Relaxed structures: CaPd2Zn2

In CaPd2Zn2, a fraction x of the Ca atoms was replaced by Ba. Every composition used one cell of 10 atoms with 2 of these sites, and the atoms and the lattice relaxed.

CaPd2Zn2 (Fmmm), relaxed in PBEsol (our DFT code) (doubtful: the k-mesh, or the interpolation on it, may be too coarse):
{"group": "Fmmm", "cell": {"a": 5.669, "b": 5.674, "c": 11.346}, "sites": [["Ca", "4a", 0, 0, 0], ["Pd", "8i", 0, 0, 0.385], ["Zn", "8f", 0.25, 0.25, 0.25]]}

CaPd2Zn2 (Fmmm), relaxed in HSEsol (our DFT code) (doubtful: the k-mesh, or the interpolation on it, may be too coarse):
{"group": "Fmmm", "cell": {"a": 5.708, "b": 5.718, "c": 11.3}, "sites": [["Ca", "4a", 0, 0, 0], ["Pd", "8i", 0, 0, 0.3837], ["Zn", "8f", 0.25, 0.25, 0.25]]}

BaCaPd4Zn4 (Cmmm), relaxed in SOGGA11 (VASP):
{"group": "Cmmm", "cell": {"a": 6.182, "b": 11.182, "c": 6.153}, "sites": [["Ba", "2a", 0, 0, 0], ["Ca", "2c", 0, 0.5, 0.5], ["Pd", "4i", 0, 0.3763, 0], ["Pd", "4j", 0, 0.1208, 0.5], ["Zn", "8m", 0.25, 0.25, 0.2546]]}

BaCaPd4Zn4 (Cmmm), relaxed in r2SCAN (our DFT code):
{"group": "Cmmm", "cell": {"a": 6.011, "b": 11.041, "c": 6.012}, "sites": [["Ba", "2a", 0, 0, 0], ["Ca", "2c", 0, 0.5, 0.5], ["Pd", "4i", 0, 0.3751, 0], ["Pd", "4j", 0, 0.1211, 0.5], ["Zn", "8m", 0.25, 0.25, 0.2561]]}

BaCaPd4Zn4 (Cmmm), relaxed in HSEsol (our DFT code):
{"group": "Cmmm", "cell": {"a": 5.959, "b": 11.086, "c": 5.944}, "sites": [["Ba", "2a", 0, 0, 0], ["Ca", "2c", 0, 0.5, 0.5], ["Pd", "4i", 0, 0.3764, 0], ["Pd", "4j", 0, 0.1204, 0.5], ["Zn", "8m", 0.25, 0.25, 0.255]]}

BaCaPd4Zn4 (Cmmm), relaxed in HSE06 (our DFT code):
{"group": "Cmmm", "cell": {"a": 6.046, "b": 11.216, "c": 6.03}, "sites": [["Ba", "2a", 0, 0, 0], ["Ca", "2c", 0, 0.5, 0.5], ["Pd", "4i", 0, 0.3758, 0], ["Pd", "4j", 0, 0.1207, 0.5], ["Zn", "8m", 0.25, 0.25, 0.2552]]}

BaPd2Zn2 (Fmmm), relaxed in PBEsol (our DFT code) (doubtful: the k-mesh, or the interpolation on it, may be too coarse):
{"group": "Fmmm", "cell": {"a": 6.116, "b": 6.158, "c": 10.865}, "sites": [["Ba", "4a", 0, 0, 0], ["Pd", "8i", 0, 0, 0.3739], ["Zn", "8f", 0.25, 0.25, 0.25]]}

BaPd2Zn2 (Fmmm), relaxed in SOGGA11 (VASP) (doubtful: the k-mesh, or the interpolation on it, may be too coarse):
{"group": "Fmmm", "cell": {"a": 6.317, "b": 6.361, "c": 11.163}, "sites": [["Ba", "4a", 0, 0, 0], ["Pd", "8i", 0, 0, 0.3731], ["Zn", "8f", 0.25, 0.25, 0.25]]}

BaPd2Zn2 (Fmmm), relaxed in r2SCAN (our DFT code) (doubtful: the k-mesh, or the interpolation on it, may be too coarse):
{"group": "Fmmm", "cell": {"a": 6.21, "b": 6.25, "c": 10.905}, "sites": [["Ba", "4a", 0, 0, 0], ["Pd", "8i", 0, 0, 0.371], ["Zn", "8f", 0.25, 0.25, 0.25]]}

BaPd2Zn2 (Fmmm), relaxed in HSE06 (our DFT code) (doubtful: the k-mesh, or the interpolation on it, may be too coarse):
{"group": "Fmmm", "cell": {"a": 6.243, "b": 6.277, "c": 11.059}, "sites": [["Ba", "4a", 0, 0, 0], ["Pd", "8i", 0, 0, 0.3716], ["Zn", "8f", 0.25, 0.25, 0.25]]}
